Relaxed structures: AgInSe2

In AgInSe2, one In atom in 7 was replaced by Al or Hg. All runs used one cell of 28 atoms, in which the atoms and the lattice relaxed.

AgInSe2 (R-3m), relaxed in N12 (VASP):
{"group": "R-3m", "cell": {"a": 3.94, "c": 19.701}, "sites": [["Ag", "3a", 0, 0, 0], ["In", "3b", 0, 0, 0.5], ["Se", "6c", 0, 0, 0.2469]]}

AgInSe2 (R-3m), relaxed in HSE06 (our DFT code):
{"group": "R-3m", "cell": {"a": 3.948, "c": 20.247}, "sites": [["Ag", "3a", 0, 0, 0], ["In", "3b", 0, 0, 0.5], ["Se", "6c", 0, 0, 0.244]]}

AgInSe2 (R-3m), relaxed in HISS+SOC (our DFT code):
{"group": "R-3m", "cell": {"a": 3.928, "c": 20.327}, "sites": [["Ag", "3a", 0, 0, 0], ["In", "3b", 0, 0, 0.5], ["Se", "6c", 0, 0, 0.243]]}

Al substituting for In in AgInSe2 (R-3m), 1 in 7, relaxed in r2SCAN (our DFT code):
{"group": "R-3", "cell": {"a": 10.402, "c": 19.929}, "sites": [["Ag", "3b", 0, 0, 0.5], ["Ag", "18f", 0.0427, 0.236, 0.167], ["Al", "3a", 0, 0, 0], ["In", "18f", 0.0501, 0.2399, 0.6658], ["Se", "6c", 0, 0, 0.2549], ["Se", "18f", 0.0481, 0.2252, 0.9242], ["Se", "18f", 0.0535, 0.2418, 0.4141]]}

Al substituting for In in AgInSe2 (R-3m), 1 in 7, relaxed in PBEsol (our DFT code):
{"group": "R-3", "cell": {"a": 10.358, "c": 19.328}, "sites": [["Ag", "3b", 0, 0, 0.5], ["Ag", "18f", 0.0434, 0.2364, 0.1667], ["Al", "3a", 0, 0, 0], ["In", "18f", 0.0501, 0.2395, 0.6657], ["Se", "6c", 0, 0, 0.2509], ["Se", "18f", 0.0483, 0.2244, 0.9213], ["Se", "18f", 0.0537, 0.2425, 0.4181]]}

Al substituting for In in AgInSe2 (R-3m), 1 in 7, relaxed in N12 (VASP):
{"group": "R-3", "cell": {"a": 10.365, "c": 19.712}, "sites": [["Ag", "3b", 0, 0, 0.5], ["Ag", "18f", 0.0439, 0.2335, 0.1665], ["Al", "3a", 0, 0, 0], ["In", "18f", 0.0484, 0.2385, 0.6653], ["Se", "6c", 0, 0, 0.2563], ["Se", "18f", 0.0598, 0.2252, 0.9249], ["Se", "18f", 0.0633, 0.2458, 0.4164]]}

Al substituting for In in AgInSe2 (R-3m), 1 in 7, relaxed in HSE06 (our DFT code):
{"group": "R-3", "cell": {"a": 10.363, "c": 20.247}, "sites": [["Ag", "3b", 0, 0, 0.5], ["Ag", "18f", 0.0413, 0.2344, 0.1676], ["Al", "3a", 0, 0, 0], ["In", "18f", 0.0499, 0.2399, 0.6654], ["Se", "6c", 0, 0, 0.2576], ["Se", "18f", 0.0508, 0.2258, 0.9262], ["Se", "18f", 0.0554, 0.2425, 0.4122]]}

Al substituting for In in AgInSe2 (R-3m), 1 in 7, relaxed in HISS+SOC (our DFT code):
{"group": "R-3", "cell": {"a": 10.313, "c": 20.298}, "sites": [["Ag", "3b", 0, 0, 0.5], ["Ag", "18f", 0.0414, 0.2351, 0.1674], ["Al", "3a", 0, 0, 0], ["In", "18f", 0.0501, 0.2401, 0.6657], ["Se", "6c", 0, 0, 0.2579], ["Se", "18f", 0.0489, 0.2259, 0.9268], ["Se", "18f", 0.0536, 0.2414, 0.4109]]}

Al substituting for In in AgInSe2 (R-3m), 1 in 7, relaxed in LDA (CP2K):
{"group": "R-3", "cell": {"a": 10.3, "c": 19.135}, "sites": [["Ag", "3b", 0, 0, 0.5], ["Ag", "18f", 0.0438, 0.2369, 0.1667], ["Al", "3a", 0, 0, 0], ["In", "18f", 0.0501, 0.2395, 0.666], ["Se", "6c", 0, 0, 0.2499], ["Se", "18f", 0.047, 0.2244, 0.9206], ["Se", "18f", 0.0529, 0.242, 0.4186]]}

Hg substituting for In in AgInSe2 (R-3m), 1 in 7, relaxed in r2SCAN (our DFT code) (doubtful):
{"group": "R-3", "cell": {"a": 10.505, "c": 19.774}, "sites": [["Ag", "3b", 0, 0, 0.5], ["Ag", "18f", 0.0475, 0.239, 0.1671], ["Hg", "3a", 0, 0, 0], ["In", "18f", 0.0481, 0.2397, 0.6671], ["Se", "6c", 0, 0, 0.2536], ["Se", "18f", 0.045, 0.2361, 0.4128], ["Se", "18f", 0.0459, 0.2436, 0.9175]]}

Hg substituting for In in AgInSe2 (R-3m), 1 in 7, relaxed in PBEsol (our DFT code):
{"group": "R-3", "cell": {"a": 10.419, "c": 19.308}, "sites": [["Ag", "3b", 0, 0, 0.5], ["Ag", "18f", 0.0477, 0.2389, 0.167], ["Hg", "3a", 0, 0, 0], ["In", "18f", 0.0483, 0.2396, 0.6672], ["Se", "6c", 0, 0, 0.2497], ["Se", "18f", 0.0455, 0.2416, 0.9141], ["Se", "18f", 0.0458, 0.2364, 0.4164]]}

Hg substituting for In in AgInSe2 (R-3m), 1 in 7, relaxed in N12 (VASP):
{"group": "R-3", "cell": {"a": 10.442, "c": 19.607}, "sites": [["Ag", "3a", 0, 0, 0], ["Ag", "18f", 0.0481, 0.8081, 0.6671], ["Hg", "3b", 0, 0, 0.5], ["In", "18f", 0.0477, 0.8082, 0.1674], ["Se", "6c", 0, 0, 0.2472], ["Se", "18f", 0.0437, 0.8084, 0.9131], ["Se", "18f", 0.0446, 0.8007, 0.4164]]}

Hg substituting for In in AgInSe2 (R-3m), 1 in 7, relaxed in LDA (CP2K):
{"group": "R-3", "cell": {"a": 10.352, "c": 19.14}, "sites": [["Ag", "3a", 0, 0, 0], ["Ag", "18f", 0.0476, 0.8091, 0.6671], ["Hg", "3b", 0, 0, 0.5], ["In", "18f", 0.0484, 0.8088, 0.167], ["Se", "6c", 0, 0, 0.2508], ["Se", "18f", 0.0457, 0.805, 0.4137], ["Se", "18f", 0.0463, 0.8095, 0.9171]]}
